Relaxed structures: NiCuIn3

A uniaxial stress strained NiCuIn3 along [1-100]. Positive strain is tensile. The atoms and the rest of the lattice relaxed, so that the only stress is the imposed one.

NiCuIn3 (P3m1), relaxed in PBEsol (VASP):
{"group": "P3m1", "cell": {"a": 4.437, "c": 5.27}, "sites": [["Cu", "1c", "2/3", "1/3", 0.1457], ["In", "1a", 0, 0, 0.3621], ["In", "1b", "1/3", "2/3", 0.9793], ["In", "1c", "2/3", "1/3", 0.6472], ["Ni", "1a", 0, 0, 0.8657]]}

NiCuIn3 (P3m1), -0.5% uniaxial strain along [1-100], relaxed in PBEsol (VASP):
{"group": "Cm", "cell": {"a": 7.646, "b": 4.447, "c": 5.275, "beta": 90.0}, "sites": [["Cu", "2a", 0.3342, 0, 0.8542], ["In", "2a", 0.1675, 0.5, 0.638], ["In", "2a", 0.3328, 0, 0.3527], ["In", "2a", 0.4999, 0.5, 0.0206], ["Ni", "2a", 0.1657, 0.5, 0.1345]]}

NiCuIn3 (P3m1), -1% uniaxial strain along [1-100], relaxed in PBEsol (VASP):
{"group": "Cm", "cell": {"a": 7.607, "b": 4.457, "c": 5.279, "beta": 90.0}, "sites": [["Cu", "2a", 0.335, 0, 0.8541], ["In", "2a", 0.1684, 0.5, 0.6381], ["In", "2a", 0.3322, 0, 0.3527], ["In", "2a", 0.4997, 0.5, 0.0204], ["Ni", "2a", 0.1647, 0.5, 0.1347]]}

NiCuIn3 (P3m1), -1.5% uniaxial strain along [1-100], relaxed in PBEsol (VASP):
{"group": "Cm", "cell": {"a": 7.569, "b": 4.467, "c": 5.284, "beta": 90.0}, "sites": [["Cu", "2a", 0.3357, 0, 0.854], ["In", "2a", 0.1692, 0.5, 0.6382], ["In", "2a", 0.3316, 0, 0.3527], ["In", "2a", 0.4996, 0.5, 0.0202], ["Ni", "2a", 0.1638, 0.5, 0.1348]]}

NiCuIn3 (P3m1), -1.5% uniaxial strain along [1-100], other dimensions held, relaxed in PBEsol (VASP):
{"group": "Cm", "cell": {"a": 7.569, "b": 4.437, "c": 5.27, "beta": 90.0}, "sites": [["Cu", "2a", 0.335, 0, 0.1462], ["In", "2a", 0.1685, 0.5, 0.3617], ["In", "2a", 0.3321, 0, 0.6472], ["In", "2a", 0.4997, 0.5, 0.9801], ["Ni", "2a", 0.1647, 0.5, 0.8647]]}
